Relaxed structures: Sn2Ge3Se2Te3

In Sn2Ge3Se2Te3, every Ge atom was replaced by Cd or Pb. Each began in the structure of Sn2Ge3Se2Te3, and the atoms and the lattice relaxed within its symmetry.

Sn2Ge3Se2Te3 (R-3m), unstable to distortion according to a learned potential, relaxed in PBEsol (VASP):
{"group": "R-3m", "cell": {"a": 4.175, "c": 51.487}, "sites": [["Ge", "3a", 0, 0, 0], ["Ge", "6c", 0, 0, 0.3909], ["Se", "6c", 0, 0, 0.3043], ["Sn", "6c", 0, 0, 0.2046], ["Te", "3b", 0, 0, 0.5], ["Te", "6c", 0, 0, 0.0905]]}

Sn2Cd3Se2Te3 (R-3m), unstable to distortion according to a learned potential, relaxed in PBEsol (VASP):
{"group": "R-3m", "cell": {"a": 4.213, "c": 51.925}, "sites": [["Cd", "3a", 0, 0, 0], ["Cd", "6c", 0, 0, 0.3919], ["Se", "6c", 0, 0, 0.3032], ["Sn", "6c", 0, 0, 0.204], ["Te", "3b", 0, 0, 0.5], ["Te", "6c", 0, 0, 0.0931]]}

Sn2Pb3Se2Te3 (R-3m), relaxed in PBEsol (VASP):
{"group": "R-3m", "cell": {"a": 4.416, "c": 54.054}, "sites": [["Pb", "3a", 0, 0, 0], ["Pb", "6c", 0, 0, 0.3963], ["Se", "6c", 0, 0, 0.3017], ["Sn", "6c", 0, 0, 0.2006], ["Te", "3b", 0, 0, 0.5], ["Te", "6c", 0, 0, 0.0991]]}

Sn2Cd3Se2Te3 (R-3m), held on the lattice of Sn2Ge3Se2Te3, relaxed in r2SCAN (VASP):
{"group": "R-3m", "cell": {"a": 4.226, "c": 52.049}, "sites": [["Cd", "3a", 0, 0, 0], ["Cd", "6c", 0, 0, 0.3922], ["Se", "6c", 0, 0, 0.3033], ["Sn", "6c", 0, 0, 0.2038], ["Te", "3b", 0, 0, 0.5], ["Te", "6c", 0, 0, 0.0932]]}

Sn2Cd3Se2Te3 (R-3m), held on the lattice of Sn2Ge3Se2Te3, relaxed in PBEsol (VASP):
{"group": "R-3m", "cell": {"a": 4.175, "c": 51.488}, "sites": [["Cd", "3a", 0, 0, 0], ["Cd", "6c", 0, 0, 0.3919], ["Se", "6c", 0, 0, 0.3032], ["Sn", "6c", 0, 0, 0.204], ["Te", "3b", 0, 0, 0.5], ["Te", "6c", 0, 0, 0.093]]}
